Computed properties of ZrTiTa2Co2 (Cmme)

This crystal was built from ZrTaCo (Fmmm) by making a 2 + 2 superlattice of Zr and Ti (001) planes ({110} on the underlying tetragonal axes).

How was it computed?
We optimised the atoms and lattice with plane-wave r2SCAN in VASP, keeping the symmetry. For comparison we relaxed it with PBEsol (Quantum ESPRESSO) and the machine-learned potential MACE-MPA-0.

Computing times, on virtual CPUs of a shared Intel Xeon server
Method | k-points | One run
r2SCAN (VASP) | 8×8×2 | not given
PBEsol (Quantum ESPRESSO) | 8×8×2 | 46 min on 16 CPUs
MACE-MPA-0 | n/a | under 1 s on 1 CPU
One run is the wall time to compute the 24-atom cell from scratch, at fixed geometry with those k-points, plus any analysis of its bands, orbitals and charges, which differs between methods.

The properties listed below are for a state with no moment on Co. The density of states is a broadened average over interpolated bands, and can be 20% or more from the value at the Fermi level itself.

Where are the atoms?
The crystal is orthorhombic, Cmme (No. 67), with a = 5.110 Å, b = 8.536 Å, c = 17.323 Å. Its sites are Co 4a (1/4, 0, 0), 4b (1/4, 0, 1/2), 8l (1/4, 0, 0.2377); Ti 8m (0, 0.584, 0.1200); Zr 8m (0, 0.084, 0.3701); Ta 4g (0, 1/4, 0.0411), 4g (0, 1/4, 0.5457), 4g (0, 1/4, 0.1999), 4g (0, 1/4, 0.7138).

What is known of its stability?
At 0 K, MACE-MPA-0 finds no imaginary vibration at the zone centre.

What does the calculation predict?
Property | Method and value
Formation energy (eV/atom) | r2SCAN gives −0.168, PBEsol gives −0.246, MACE-MPA-0 gives −0.245
Volume per atom (Å³) | r2SCAN gives 15.74, PBEsol gives 15.34, MACE-MPA-0 gives 15.94
Bulk modulus (GPa) | MACE-MPA-0 gives 175
Density of states within 0.4 eV of E_F (states/eV per atom) | r2SCAN gives 1.05, PBEsol gives 1.11

It has no band gap in r2SCAN, and the states at the Fermi level are mainly Co d, Ta d and Ti d.